Relaxed structures: Hg4GaVO8

One point defect at a time was put into Hg4GaVO8: Hg vacancy (site 1 of 2); Hg vacancy (site 2 of 2); Cu interstitial. The perfect cell has 28 atoms. Its lattice was held, and the atoms relaxed.

Hg4GaVO8 (F222), relaxed in PBEsol (VASP):
{"group": "F222", "cell": {"a": 6.686, "b": 10.567, "c": 11.675}, "sites": [["Ga", "4c", 0.25, 0.25, 0.25], ["Hg", "8f", 0, 0.1576, 0.5], ["Hg", "8i", 0.25, 0.0621, 0.75], ["O", "16k", 0.0903, 0.1384, 0.3324], ["O", "16k", 0.1427, 0.1002, 0.9179], ["V", "4a", 0, 0, 0]]}

A neutral Hg vacancy (site 1 of 2) in Hg4GaVO8 (F222), 28-atom cell, spin-polarized, relaxed in PBEsol (VASP):
27
Lattice="0 0 -6.6861 -5.8374 5.2833 0 5.8374 5.2833 0" pbc="T T T"
V -0.017 10.516 -6.664
Hg 0.043 3.65 -6.625
O 1.964 6.875 -6.279
O -1.906 3.792 -6.007
O -0.915 9.478 -5.756
O 0.938 1.026 -5.674
Hg -2.919 6.025 -5.015
Ga 2.919 7.852 -5.015
O -0.938 6.309 -4.355
O 0.915 4.195 -4.273
O -3.931 3.792 -4.022
O 3.873 6.875 -3.75
V 0.017 5.233 -3.365
Hg -0.043 8.934 -3.404
Hg 0.031 1.718 -3.303
O -3.818 6.717 -2.817
O 4.013 3.847 -2.478
O 1.009 6.319 -2.416
O -0.998 4.244 -2.346
Hg -2.919 4.467 -1.672
Hg 2.919 5.986 -1.672
Ga -2.919 7.903 -1.672
O 0.998 9.527 -0.997
O -1.009 1.036 -0.927
O 1.824 3.847 -0.865
O -2.019 6.717 -0.526
Hg -0.031 7.002 -0.04

A neutral Hg vacancy (site 2 of 2) in Hg4GaVO8 (F222), 28-atom cell, spin-polarized, relaxed in PBEsol (VASP):
27
Lattice="0 0 -6.6861 -5.8374 5.2833 0 5.8374 5.2833 0" pbc="T T T"
O -1.997 3.77 -6.423
O 1.982 6.834 -6.19
O 0.997 1.055 -5.797
O -0.905 9.471 -5.692
Hg -2.845 5.845 -5.283
Ga -2.798 2.673 -5.128
Hg 3.069 4.439 -4.744
O -0.935 6.287 -4.387
O 1.006 4.245 -4.253
O -3.545 4.068 -4.151
O 3.94 6.731 -4.095
Hg 0 1.596 -3.343
V 0 5.296 -3.343
O -3.94 6.731 -2.591
O 3.545 4.068 -2.535
O -1.006 4.245 -2.433
O 0.935 6.287 -2.299
Hg -3.069 4.439 -1.942
Ga 2.798 2.673 -1.558
Hg 2.845 5.845 -1.403
O 0.905 9.471 -0.994
O -0.997 1.055 -0.889
O -1.982 6.834 -0.496
O 1.997 3.77 -0.263
Hg 0 3.688 0
Hg 0 7.102 0
V 0 10.527 0

A neutral Cu interstitial in Hg4GaVO8 (F222), 28-atom cell, relaxed in PBEsol (VASP):
29
Lattice="0 0 -6.6861 -5.8374 5.2833 0 5.8374 5.2833 0" pbc="T T T"
Hg 0.1 3.48 -6.634
O 2.061 6.779 -6.253
O -1.821 3.796 -5.869
O -0.915 9.399 -5.807
O 0.926 1.002 -5.706
Hg -2.78 6.191 -5.359
Hg 2.948 4.614 -5.072
Ga 2.938 7.829 -5.028
O 0.955 4.215 -4.379
O -0.903 6.402 -4.334
O 3.784 6.599 -3.957
O 1.83 8.771 -3.908
V -0.052 5.199 -3.411
Hg -0.167 8.66 -3.398
Hg -0.155 1.754 -3.33
Cu -3.891 5.186 -3.284
O 3.772 3.81 -2.796
O -4.015 6.912 -2.737
O -1.026 4.044 -2.592
O 0.872 6.151 -2.341
Hg 2.91 5.85 -1.711
Ga -2.903 7.911 -1.669
Hg -2.701 4.312 -1.202
O 0.916 9.588 -1.093
O -0.979 1.112 -0.93
O -1.859 6.7 -0.741
O 2.043 3.762 -0.532
Hg 0.095 7.017 -0.093
V 5.811 5.271 -0.04
